Relaxed structures: VPtGe

Biaxial strain was applied to VPtGe in the (100) plane. Positive strain is tensile. Indices refer to the conventional cell of the ordered crystal (P21/m). The atoms and the rest of the lattice relaxed, so that the only stress is the imposed one.

VPtGe (P21/m), +1.5% biaxial strain in the (100) plane, relaxed in r2SCAN:
{"group": "P2_1/m", "cell": {"a": 3.939, "b": 3.472, "c": 6.542, "beta": 100.35}, "sites": [["Ge", "2e", 0.3276, 0.25, 0.8039], ["Pt", "2e", 0.1813, 0.25, 0.1688], ["V", "2e", 0.2474, 0.75, 0.4958]]}

VPtGe (P21/m), +1.5% biaxial strain in the (100) plane, relaxed in PBEsol:
{"group": "P2_1/m", "cell": {"a": 3.945, "b": 3.425, "c": 6.521, "beta": 100.79}, "sites": [["Ge", "2e", 0.3294, 0.25, 0.8062], ["Pt", "2e", 0.1776, 0.25, 0.1711], ["V", "2e", 0.2469, 0.75, 0.4972]]}

VPtGe (P21/m), +1.5% biaxial strain in the (100) plane, relaxed in HSE06:
{"group": "P2_1/m", "cell": {"a": 3.938, "b": 3.429, "c": 6.549, "beta": 100.46}, "sites": [["Ge", "2e", 0.3306, 0.25, 0.804], ["Pt", "2e", 0.1777, 0.25, 0.1659], ["V", "2e", 0.2492, 0.75, 0.4951]]}

VPtGe (P21/m), +3% biaxial strain in the (100) plane, relaxed in r2SCAN:
{"group": "P2_1/m", "cell": {"a": 3.874, "b": 3.523, "c": 6.639, "beta": 100.54}, "sites": [["Ge", "2e", 0.326, 0.25, 0.8032], ["Pt", "2e", 0.1825, 0.25, 0.1696], ["V", "2e", 0.2476, 0.75, 0.4965]]}

VPtGe (P21/m), +3% biaxial strain in the (100) plane, relaxed in PBEsol:
{"group": "P2_1/m", "cell": {"a": 3.88, "b": 3.476, "c": 6.617, "beta": 101.1}, "sites": [["Ge", "2e", 0.3283, 0.25, 0.8055], ["Pt", "2e", 0.1784, 0.25, 0.172], ["V", "2e", 0.2461, 0.75, 0.4977]]}

VPtGe (P21/m), +3% biaxial strain in the (100) plane, relaxed in HSE06:
{"group": "P2_1/m", "cell": {"a": 3.877, "b": 3.48, "c": 6.646, "beta": 100.8}, "sites": [["Ge", "2e", 0.3295, 0.25, 0.8032], ["Pt", "2e", 0.1784, 0.25, 0.1662], ["V", "2e", 0.2502, 0.75, 0.4956]]}

VPtGe (P21/m), +4.5% biaxial strain in the (100) plane, relaxed in r2SCAN:
{"group": "P2_1/m", "cell": {"a": 3.805, "b": 3.575, "c": 6.736, "beta": 100.67}, "sites": [["Ge", "2e", 0.3242, 0.25, 0.8024], ["Pt", "2e", 0.183, 0.25, 0.1716], ["V", "2e", 0.2476, 0.75, 0.4975]]}

VPtGe (P21/m), +4.5% biaxial strain in the (100) plane, relaxed in PBEsol:
{"group": "P2_1/m", "cell": {"a": 3.813, "b": 3.526, "c": 6.714, "beta": 101.29}, "sites": [["Ge", "2e", 0.3278, 0.25, 0.8046], ["Pt", "2e", 0.1781, 0.25, 0.1735], ["V", "2e", 0.2457, 0.75, 0.4983]]}

VPtGe (P21/m), +4.5% biaxial strain in the (100) plane, relaxed in HSE06:
{"group": "P2_1/m", "cell": {"a": 3.812, "b": 3.531, "c": 6.743, "beta": 101.22}, "sites": [["Ge", "2e", 0.3293, 0.25, 0.8023], ["Pt", "2e", 0.1782, 0.25, 0.1667], ["V", "2e", 0.2509, 0.75, 0.4962]]}

VPtGe (P21/m), +4.5% biaxial strain in the (100) plane, other dimensions held, relaxed in r2SCAN:
{"group": "P2_1/m", "cell": {"a": 4.008, "b": 3.575, "c": 6.735, "beta": 100.47}, "sites": [["Ge", "2e", 0.3203, 0.25, 0.8034], ["Pt", "2e", 0.1899, 0.25, 0.1726], ["V", "2e", 0.2465, 0.75, 0.4958]]}

VPtGe (P21/m), +4.5% biaxial strain in the (100) plane, other dimensions held, relaxed in PBEsol:
{"group": "P2_1/m", "cell": {"a": 4.013, "b": 3.526, "c": 6.714, "beta": 100.85}, "sites": [["Ge", "2e", 0.322, 0.25, 0.8061], ["Pt", "2e", 0.1851, 0.25, 0.1754], ["V", "2e", 0.2448, 0.75, 0.4973]]}

VPtGe (P21/m), +4.5% biaxial strain in the (100) plane, other dimensions held, relaxed in HSE06:
{"group": "P2_1/m", "cell": {"a": 4.003, "b": 3.531, "c": 6.743, "beta": 100.51}, "sites": [["Ge", "2e", 0.3251, 0.25, 0.8027], ["Pt", "2e", 0.1848, 0.25, 0.1666], ["V", "2e", 0.2511, 0.75, 0.4945]]}
